Relaxed structures: Pt5SnSb

In Pt5SnSb, every Pt atom was replaced by Ni, Ag or Au. Each began in the structure of Pt5SnSb, and the atoms and the lattice relaxed within its symmetry.

Pt5SnSb (P4/mmm), relaxed in optPBE-vdW (VASP):
{"group": "P4/mmm", "cell": {"a": 4.054, "c": 7.816}, "sites": [["Pt", "1a", 0, 0, 0], ["Pt", "4i", 0, 0.5, 0.265], ["Sb", "1b", 0, 0, 0.5], ["Sn", "1c", 0.5, 0.5, 0]]}

Ni5SnSb (P4/mmm), relaxed in PBEsol (VASP):
{"group": "P4/mmm", "cell": {"a": 3.691, "c": 7.05}, "sites": [["Ni", "1a", 0, 0, 0], ["Ni", "4i", 0, 0.5, 0.2566], ["Sb", "1b", 0, 0, 0.5], ["Sn", "1c", 0.5, 0.5, 0]]}

Ni5SnSb (P4/mmm), relaxed in optPBE-vdW (VASP):
{"group": "P4/mmm", "cell": {"a": 3.768, "c": 7.177}, "sites": [["Ni", "1a", 0, 0, 0], ["Ni", "4i", 0, 0.5, 0.2565], ["Sb", "1b", 0, 0, 0.5], ["Sn", "1c", 0.5, 0.5, 0]]}

Ag5SnSb (P4/mmm), relaxed in PBEsol (VASP):
{"group": "P4/mmm", "cell": {"a": 4.447, "c": 7.107}, "sites": [["Ag", "1a", 0, 0, 0], ["Ag", "4i", 0, 0.5, 0.2617], ["Sb", "1b", 0, 0, 0.5], ["Sn", "1c", 0.5, 0.5, 0]]}

Ag5SnSb (P4/mmm), relaxed in optPBE-vdW (VASP):
{"group": "P4/mmm", "cell": {"a": 4.593, "c": 7.247}, "sites": [["Ag", "1a", 0, 0, 0], ["Ag", "4i", 0, 0.5, 0.2623], ["Sb", "1b", 0, 0, 0.5], ["Sn", "1c", 0.5, 0.5, 0]]}

Au5SnSb (P4/mmm), unstable to distortion according to a learned potential, relaxed in PBEsol (VASP):
{"group": "P4/mmm", "cell": {"a": 4.116, "c": 8.298}, "sites": [["Au", "1a", 0, 0, 0], ["Au", "4i", 0, 0.5, 0.2613], ["Sb", "1b", 0, 0, 0.5], ["Sn", "1c", 0.5, 0.5, 0]]}

Ag5SnSb (P4/mmm), held on the lattice of Pt5SnSb, relaxed in r2SCAN (VASP):
{"group": "P4/mmm", "cell": {"a": 4.008, "c": 7.684}, "sites": [["Ag", "1a", 0, 0, 0], ["Ag", "4i", 0, 0.5, 0.2626], ["Sb", "1b", 0, 0, 0.5], ["Sn", "1c", 0.5, 0.5, 0]]}

Ag5SnSb (P4/mmm), held on the lattice of Pt5SnSb, relaxed in PBEsol (VASP):
{"group": "P4/mmm", "cell": {"a": 3.979, "c": 7.669}, "sites": [["Ag", "1a", 0, 0, 0], ["Ag", "4i", 0, 0.5, 0.2621], ["Sb", "1b", 0, 0, 0.5], ["Sn", "1c", 0.5, 0.5, 0]]}

Ag5SnSb (P4/mmm), held on the lattice of Pt5SnSb, relaxed in optPBE-vdW (VASP):
{"group": "P4/mmm", "cell": {"a": 4.054, "c": 7.818}, "sites": [["Ag", "1a", 0, 0, 0], ["Ag", "4i", 0, 0.5, 0.2625], ["Sb", "1b", 0, 0, 0.5], ["Sn", "1c", 0.5, 0.5, 0]]}
